HfTaTi2O8 (C2/m)

This crystal was modelled from HfWTi2O8 (C2/m; itself made from TiO2 by substitution) by replacing W by Ta.

Method
Structure relaxed by r2SCAN in the program VASP. Also run on that structure: WC (Quantum ESPRESSO). Relaxed separately: PBEsol (VASP) and the machine-learned potential SevenNet-0.

Computing times, on virtual CPUs of a shared Intel Xeon server
Method | k-points | One run
r2SCAN (VASP) | 6×6×7 | not given
r2SCAN (GPAW) | 6×6×7 | 11 min on 8 CPUs
PBEsol (VASP) | 6×6×7 | not given
WC (Quantum ESPRESSO) | 6×6×7 | not given
SCAN (VASP) | 6×6×7 | not given
HSE03 (VASP) | 3×3×4 | not given
SevenNet-0 | n/a | under 1 s on 1 CPU
One run is the wall time to compute the 12-atom cell from scratch, at fixed geometry with those k-points, plus any analysis of its bands, orbitals and charges, which differs between methods.

r2SCAN tends to overstate a metal's moments. The density of states is a broadened average over interpolated bands, and can be 20% or more from the value at the Fermi level itself. The spins were started parallel, and another order may lie lower.

Structure
The crystal is monoclinic (C2/m). Its primitive cell in POSCAR format:
HfTaTi2O8
1.0
4.7086 -3.0856 0.0263
4.7086 3.0856 0.0263
0.0262 0 4.7034
O Ti Hf Ta
8 2 1 1
Direct
0.8385 0.3571 0.6969
0.6539 0.6539 0.2
0.3461 0.3461 0.8
0.6429 0.1615 0.3031
0.3571 0.8385 0.6969
0.1543 0.1543 0.1832
0.8457 0.8457 0.8168
0.1615 0.6429 0.3031
0.5 0 0
0 0.5 0
0 0 0.5
0.5 0.5 0.5

Stability
At 0 K, SevenNet-0 finds it unstable, with imaginary vibration at the zone centre (down to 35i cm⁻¹).

Properties
Property | r2SCAN | PBEsol | SevenNet-0 | WC
Formation energy (eV/atom) | −3.390 | −3.166 | n/a | n/a
Spin moment per atom (μB) | 0.08 | 0.08 | n/a | 0.07
Volume per atom (Å³) | 11.39 | 11.26 | 11.61 | n/a
Bulk modulus (GPa) | n/a | n/a | 203 | n/a
Density of states within 0.4 eV of E_F (states/eV per atom) | 0.24 | 0.45 | n/a | 0.46

It has no band gap in r2SCAN, and the states at the Fermi level are mainly Ti d.